Relaxed structures: Mo4Ag

In Mo4Ag, a fraction x of the Ag atoms was replaced by Cu. Every composition used one cell of 10 atoms with 2 of these sites, and the atoms and the lattice relaxed.

Mo4Ag (P-1), relaxed in r2SCAN:
{"group": "P-1", "cell": {"a": 3.197, "b": 5.244, "c": 5.247, "alpha": 84.71, "beta": 72.3, "gamma": 72.31}, "sites": [["Ag", "1a", 0, 0, 0], ["Mo", "2i", 0.1856, 0.428, 0.2014], ["Mo", "2i", 0.3865, 0.7988, 0.4278]]}

Mo4Ag (P-1), relaxed in PBEsol:
{"group": "P-1", "cell": {"a": 3.179, "b": 5.205, "c": 5.208, "alpha": 84.68, "beta": 72.25, "gamma": 72.25}, "sites": [["Ag", "1a", 0, 0, 0], ["Mo", "2i", 0.1861, 0.4274, 0.2008], ["Mo", "2i", 0.3866, 0.7994, 0.4272]]}

Mo4Ag (P-1), relaxed in HSE06:
{"group": "P-1", "cell": {"a": 3.187, "b": 5.221, "c": 5.228, "alpha": 84.72, "beta": 72.27, "gamma": 72.31}, "sites": [["Ag", "1a", 0, 0, 0], ["Mo", "2i", 0.1845, 0.4291, 0.2023], ["Mo", "2i", 0.3865, 0.7979, 0.4284]]}

Mo4Ag (P-1), relaxed in HISS:
{"group": "P-1", "cell": {"a": 3.185, "b": 5.207, "c": 5.217, "alpha": 84.62, "beta": 72.25, "gamma": 72.27}, "sites": [["Ag", "1a", 0, 0, 0], ["Mo", "2i", 0.1855, 0.2029, 0.4271], ["Mo", "2i", 0.3876, 0.428, 0.7969]]}

Mo8CuAg (P-1), relaxed in PBEsol:
{"group": "P-1", "cell": {"a": 5.14, "b": 5.14, "c": 6.359, "alpha": 71.93, "beta": 71.99, "gamma": 84.48}, "sites": [["Ag", "1b", 0, 0, 0.5], ["Cu", "1a", 0, 0, 0], ["Mo", "2i", 0.1972, 0.579, 0.8095], ["Mo", "2i", 0.1981, 0.5819, 0.3014], ["Mo", "2i", 0.4174, 0.1995, 0.5997], ["Mo", "2i", 0.4213, 0.1962, 0.0921]]}

Mo8CuAg (P-1), relaxed in HSE06:
{"group": "P-1", "cell": {"a": 5.155, "b": 5.175, "c": 6.354, "alpha": 72.03, "beta": 71.98, "gamma": 84.46}, "sites": [["Ag", "1b", 0, 0, 0.5], ["Cu", "1a", 0, 0, 0], ["Mo", "2i", 0.1968, 0.4221, 0.0912], ["Mo", "2i", 0.2008, 0.4171, 0.5992], ["Mo", "2i", 0.4186, 0.8, 0.6988], ["Mo", "2i", 0.4247, 0.8016, 0.1909]]}

Mo8CuAg (P-1), relaxed in HISS:
{"group": "P-1", "cell": {"a": 5.138, "b": 5.174, "c": 6.347, "alpha": 71.99, "beta": 71.88, "gamma": 84.33}, "sites": [["Ag", "1b", 0, 0, 0.5], ["Cu", "1a", 0, 0, 0], ["Mo", "2i", 0.197, 0.4208, 0.091], ["Mo", "2i", 0.2011, 0.4153, 0.5992], ["Mo", "2i", 0.4185, 0.7997, 0.6989], ["Mo", "2i", 0.4251, 0.8015, 0.1912]]}

Mo4Cu (P-1), relaxed in r2SCAN:
{"group": "P-1", "cell": {"a": 3.181, "b": 5.104, "c": 5.112, "alpha": 84.46, "beta": 71.88, "gamma": 71.89}, "sites": [["Cu", "1a", 0, 0, 0], ["Mo", "2i", 0.1965, 0.4124, 0.1948], ["Mo", "2i", 0.3915, 0.8053, 0.4117]]}

Mo4Cu (P-1), relaxed in PBEsol:
{"group": "P-1", "cell": {"a": 3.163, "b": 5.072, "c": 5.077, "alpha": 84.43, "beta": 71.86, "gamma": 71.86}, "sites": [["Cu", "1a", 0, 0, 0], ["Mo", "2i", 0.1969, 0.1948, 0.4113], ["Mo", "2i", 0.3915, 0.4118, 0.8051]]}

Mo4Cu (P-1), relaxed in HISS:
{"group": "P-1", "cell": {"a": 3.151, "b": 5.082, "c": 5.099, "alpha": 84.49, "beta": 72.01, "gamma": 71.99}, "sites": [["Cu", "1a", 0, 0, 0], ["Mo", "2i", 0.1961, 0.1959, 0.4123], ["Mo", "2i", 0.391, 0.4138, 0.804]]}
